Relaxed structures: NaBr

Superlattices of NaBr and NaCl were built with (001) interfaces. Each has n planes of Br and then n of Cl, and n was varied. Each stands free: its atoms and lattice relaxed, so the two kinds of layer share one in-plane lattice. The two pure crystals are given unstrained, in the same structure.

NaBr (Fm-3m), relaxed in AM05 (SIESTA):
{"group": "Fm-3m", "cell": {"a": 6.027}, "sites": [["Br", "4b", 0, 0, 0.5], ["Na", "4a", 0, 0, 0]]}

Na2BrCl (P4/mmm), 1 + 1 superlattice, relaxed in r2SCAN (VASP):
{"group": "P4/mmm", "cell": {"a": 4.08, "c": 5.776}, "sites": [["Br", "1b", 0, 0, 0.5], ["Cl", "1c", 0.5, 0.5, 0], ["Na", "1a", 0, 0, 0], ["Na", "1d", 0.5, 0.5, 0.5]]}

Na2BrCl (P4/mmm), 1 + 1 superlattice, relaxed in PBEsol (VASP):
{"group": "P4/mmm", "cell": {"a": 4.079, "c": 5.762}, "sites": [["Br", "1b", 0, 0, 0.5], ["Cl", "1c", 0.5, 0.5, 0], ["Na", "1a", 0, 0, 0], ["Na", "1d", 0.5, 0.5, 0.5]]}

Na2BrCl (P4/mmm), 1 + 1 superlattice, relaxed in AM05 (SIESTA):
{"group": "P4/mmm", "cell": {"a": 4.155, "c": 5.871}, "sites": [["Br", "1b", 0, 0, 0.5], ["Cl", "1c", 0.5, 0.5, 0], ["Na", "1a", 0, 0, 0], ["Na", "1d", 0.5, 0.5, 0.5]]}

Na2BrCl (P4/nmm), 2 + 2 superlattice, relaxed in r2SCAN (VASP):
{"group": "P4/nmm", "origin": 2, "cell": {"a": 4.087, "c": 11.494}, "sites": [["Br", "2c", 0.25, 0.25, 0.1282], ["Cl", "2c", 0.25, 0.25, 0.6212], ["Na", "2c", 0.25, 0.25, 0.382], ["Na", "2c", 0.25, 0.25, 0.8664]]}

Na2BrCl (P4/nmm), 2 + 2 superlattice, relaxed in PBEsol (VASP):
{"group": "P4/nmm", "origin": 2, "cell": {"a": 4.082, "c": 11.501}, "sites": [["Br", "2c", 0.25, 0.25, 0.1276], ["Cl", "2c", 0.25, 0.25, 0.6216], ["Na", "2c", 0.25, 0.25, 0.3817], ["Na", "2c", 0.25, 0.25, 0.8668]]}

Na2BrCl (P4/nmm), 2 + 2 superlattice, relaxed in AM05 (SIESTA):
{"group": "P4/nmm", "origin": 2, "cell": {"a": 4.157, "c": 11.719}, "sites": [["Br", "2c", 0.25, 0.25, 0.1282], ["Cl", "2c", 0.25, 0.25, 0.6212], ["Na", "2c", 0.25, 0.25, 0.3817], ["Na", "2c", 0.25, 0.25, 0.8662]]}

Na2BrCl (P4/mmm), 3 + 3 superlattice, relaxed in r2SCAN (VASP):
{"group": "P4/mmm", "cell": {"a": 4.085, "c": 17.274}, "sites": [["Br", "1c", 0.5, 0.5, 0], ["Br", "2g", 0, 0, 0.1727], ["Cl", "1b", 0, 0, 0.5], ["Cl", "2h", 0.5, 0.5, 0.3397], ["Na", "1a", 0, 0, 0], ["Na", "1d", 0.5, 0.5, 0.5], ["Na", "2g", 0, 0, 0.3415], ["Na", "2h", 0.5, 0.5, 0.1755]]}

Na2BrCl (P4/mmm), 3 + 3 superlattice, relaxed in PBEsol (VASP):
{"group": "P4/mmm", "cell": {"a": 4.082, "c": 17.259}, "sites": [["Br", "1c", 0.5, 0.5, 0], ["Br", "2g", 0, 0, 0.1722], ["Cl", "1b", 0, 0, 0.5], ["Cl", "2h", 0.5, 0.5, 0.3392], ["Na", "1a", 0, 0, 0], ["Na", "1d", 0.5, 0.5, 0.5], ["Na", "2g", 0, 0, 0.341], ["Na", "2h", 0.5, 0.5, 0.1751]]}

Na2BrCl (P4/mmm), 3 + 3 superlattice, relaxed in AM05 (SIESTA):
{"group": "P4/mmm", "cell": {"a": 4.158, "c": 17.576}, "sites": [["Br", "1c", 0.5, 0.5, 0], ["Br", "2g", 0, 0, 0.1725], ["Cl", "1b", 0, 0, 0.5], ["Cl", "2h", 0.5, 0.5, 0.3394], ["Na", "1a", 0, 0, 0], ["Na", "1d", 0.5, 0.5, 0.5], ["Na", "2g", 0, 0, 0.341], ["Na", "2h", 0.5, 0.5, 0.1753]]}

Na2BrCl (P4/nmm), 4 + 4 superlattice, relaxed in r2SCAN (VASP):
{"group": "P4/nmm", "origin": 2, "cell": {"a": 4.086, "c": 23.01}, "sites": [["Br", "2c", 0.25, 0.25, 0.1944], ["Br", "2c", 0.25, 0.25, 0.9345], ["Cl", "2c", 0.25, 0.25, 0.4403], ["Cl", "2c", 0.25, 0.25, 0.6803], ["Na", "2c", 0.25, 0.25, 0.0643], ["Na", "2c", 0.25, 0.25, 0.321], ["Na", "2c", 0.25, 0.25, 0.5603], ["Na", "2c", 0.25, 0.25, 0.8031]]}

Na2BrCl (P4/nmm), 4 + 4 superlattice, relaxed in PBEsol (VASP):
{"group": "P4/nmm", "origin": 2, "cell": {"a": 4.082, "c": 23.004}, "sites": [["Br", "2c", 0.25, 0.25, 0.1938], ["Br", "2c", 0.25, 0.25, 0.9347], ["Cl", "2c", 0.25, 0.25, 0.4402], ["Cl", "2c", 0.25, 0.25, 0.6809], ["Na", "2c", 0.25, 0.25, 0.0644], ["Na", "2c", 0.25, 0.25, 0.3205], ["Na", "2c", 0.25, 0.25, 0.5604], ["Na", "2c", 0.25, 0.25, 0.8038]]}

Na2BrCl (P4/nmm), 4 + 4 superlattice, relaxed in AM05 (SIESTA):
{"group": "P4/nmm", "origin": 2, "cell": {"a": 4.158, "c": 23.435}, "sites": [["Br", "2c", 0.25, 0.25, 0.1945], ["Br", "2c", 0.25, 0.25, 0.9345], ["Cl", "2c", 0.25, 0.25, 0.4403], ["Cl", "2c", 0.25, 0.25, 0.6803], ["Na", "2c", 0.25, 0.25, 0.0646], ["Na", "2c", 0.25, 0.25, 0.3209], ["Na", "2c", 0.25, 0.25, 0.5602], ["Na", "2c", 0.25, 0.25, 0.803]]}

NaCl (Fm-3m), relaxed in r2SCAN (VASP):
{"group": "Fm-3m", "cell": {"a": 5.586}, "sites": [["Cl", "4b", 0, 0, 0.5], ["Na", "4a", 0, 0, 0]]}

NaCl (Fm-3m), relaxed in AM05 (SIESTA):
{"group": "Fm-3m", "cell": {"a": 5.699}, "sites": [["Cl", "4b", 0, 0, 0.5], ["Na", "4a", 0, 0, 0]]}
